Relaxed structures: In2PAs

In In2PAs at 4 GPa, every P atom was replaced by N or Sb. Each began in the structure of In2PAs, and the atoms and the lattice relaxed at 4 GPa within its symmetry.

In2NAs (P-4m2), at 4 GPa, relaxed in PBE (VASP):
{"group": "P-4m2", "cell": {"a": 3.903, "c": 5.526}, "sites": [["As", "1c", 0.5, 0.5, 0.5], ["In", "2g", 0, 0.5, 0.199], ["N", "1a", 0, 0, 0]]}

In2SbAs (P-4m2), at 4 GPa, relaxed in PBE (VASP):
{"group": "P-4m2", "cell": {"a": 4.418, "c": 6.245}, "sites": [["As", "1c", 0.5, 0.5, 0.5], ["In", "2g", 0, 0.5, 0.2671], ["Sb", "1a", 0, 0, 0]]}
